Relaxed structures: PtPdNi2Si4

Biaxial strain was applied to PtPdNi2Si4 in the (100) plane. Positive strain is tensile. Indices refer to the conventional cell of the ordered crystal (Pm). The atoms and the rest of the lattice relaxed, so that the only stress is the imposed one.

PtPdNi2Si4 (Pm), relaxed in PBEsol (VASP):
{"group": "Pm", "cell": {"a": 5.336, "b": 3.43, "c": 11.616, "beta": 90.27}, "sites": [["Ni", "1a", 0.0037, 0, 0.912], ["Ni", "1b", 0.4917, 0.5, 0.149], ["Ni", "1b", 0.9881, 0.5, 0.0921], ["Ni", "1b", 0.9955, 0.5, 0.5993], ["Pd", "1a", 0.0066, 0, 0.4041], ["Pd", "1b", 0.4959, 0.5, 0.6563], ["Pt", "1a", 0.502, 0, 0.8503], ["Pt", "1a", 0.504, 0, 0.3379], ["Si", "1a", 0.1568, 0, 0.7137], ["Si", "1a", 0.1828, 0, 0.1918], ["Si", "1a", 0.6861, 0, 0.047], ["Si", "1a", 0.6953, 0, 0.5449], ["Si", "1b", 0.3088, 0.5, 0.9665], ["Si", "1b", 0.3206, 0.5, 0.4633], ["Si", "1b", 0.8235, 0.5, 0.2752], ["Si", "1b", 0.8388, 0.5, 0.7966]]}

PtPdNi2Si4 (Pm), -1.2% biaxial strain in the (100) plane, relaxed in PBEsol (VASP):
{"group": "Pm", "cell": {"a": 5.396, "b": 3.39, "c": 11.475, "beta": 90.28}, "sites": [["Ni", "1a", 0.0041, 0, 0.9128], ["Ni", "1b", 0.4918, 0.5, 0.1498], ["Ni", "1b", 0.9872, 0.5, 0.0911], ["Ni", "1b", 0.995, 0.5, 0.5989], ["Pd", "1a", 0.0074, 0, 0.4042], ["Pd", "1b", 0.4957, 0.5, 0.6563], ["Pt", "1a", 0.5025, 0, 0.8501], ["Pt", "1a", 0.5045, 0, 0.3377], ["Si", "1a", 0.1568, 0, 0.7143], ["Si", "1a", 0.1825, 0, 0.1916], ["Si", "1a", 0.6856, 0, 0.0471], ["Si", "1a", 0.6946, 0, 0.544], ["Si", "1b", 0.3089, 0.5, 0.9673], ["Si", "1b", 0.3202, 0.5, 0.4634], ["Si", "1b", 0.8239, 0.5, 0.2748], ["Si", "1b", 0.8391, 0.5, 0.7965]]}

PtPdNi2Si4 (Pm), +1.2% biaxial strain in the (100) plane, relaxed in PBEsol (VASP):
{"group": "Pm", "cell": {"a": 5.284, "b": 3.472, "c": 11.754, "beta": 90.25}, "sites": [["Ni", "1a", 0.0032, 0, 0.9112], ["Ni", "1b", 0.4917, 0.5, 0.1481], ["Ni", "1b", 0.9887, 0.5, 0.0931], ["Ni", "1b", 0.9959, 0.5, 0.5999], ["Pd", "1a", 0.0057, 0, 0.4038], ["Pd", "1b", 0.4961, 0.5, 0.6561], ["Pt", "1a", 0.5015, 0, 0.8505], ["Pt", "1a", 0.5033, 0, 0.3383], ["Si", "1a", 0.1572, 0, 0.7134], ["Si", "1a", 0.1839, 0, 0.1915], ["Si", "1a", 0.6869, 0, 0.0471], ["Si", "1a", 0.6967, 0, 0.5459], ["Si", "1b", 0.3083, 0.5, 0.9658], ["Si", "1b", 0.3205, 0.5, 0.463], ["Si", "1b", 0.8226, 0.5, 0.2756], ["Si", "1b", 0.8379, 0.5, 0.7969]]}

PtPdNi2Si4 (Pm), +2.4% biaxial strain in the (100) plane, relaxed in PBEsol (VASP):
{"group": "Pm", "cell": {"a": 5.229, "b": 3.513, "c": 11.894, "beta": 90.22}, "sites": [["Ni", "1a", 0.0029, 0, 0.9102], ["Ni", "1b", 0.4915, 0.5, 0.147], ["Ni", "1b", 0.9892, 0.5, 0.0942], ["Ni", "1b", 0.996, 0.5, 0.6008], ["Pd", "1a", 0.0048, 0, 0.4033], ["Pd", "1b", 0.4961, 0.5, 0.6557], ["Pt", "1a", 0.5011, 0, 0.8508], ["Pt", "1a", 0.5027, 0, 0.3388], ["Si", "1a", 0.1574, 0, 0.7132], ["Si", "1a", 0.1855, 0, 0.1911], ["Si", "1a", 0.6882, 0, 0.0472], ["Si", "1a", 0.6988, 0, 0.5469], ["Si", "1b", 0.3074, 0.5, 0.9651], ["Si", "1b", 0.32, 0.5, 0.4627], ["Si", "1b", 0.8213, 0.5, 0.2757], ["Si", "1b", 0.837, 0.5, 0.7971]]}

PtPdNi2Si4 (Pm), +2.4% biaxial strain in the (100) plane, other dimensions held, relaxed in PBEsol (VASP):
{"group": "Pm", "cell": {"a": 5.336, "b": 3.513, "c": 11.894, "beta": 90.28}, "sites": [["Ni", "1a", 0.0017, 0, 0.91], ["Ni", "1b", 0.4933, 0.5, 0.147], ["Ni", "1b", 0.9911, 0.5, 0.0945], ["Ni", "1b", 0.9976, 0.5, 0.6009], ["Pd", "1a", 0.0039, 0, 0.4033], ["Pd", "1b", 0.4976, 0.5, 0.6552], ["Pt", "1a", 0.4997, 0, 0.851], ["Pt", "1a", 0.5017, 0, 0.3391], ["Si", "1a", 0.1592, 0, 0.7137], ["Si", "1a", 0.1863, 0, 0.1922], ["Si", "1a", 0.689, 0, 0.0465], ["Si", "1a", 0.6988, 0, 0.5461], ["Si", "1b", 0.3072, 0.5, 0.9653], ["Si", "1b", 0.3186, 0.5, 0.4627], ["Si", "1b", 0.8192, 0.5, 0.276], ["Si", "1b", 0.8351, 0.5, 0.7965]]}
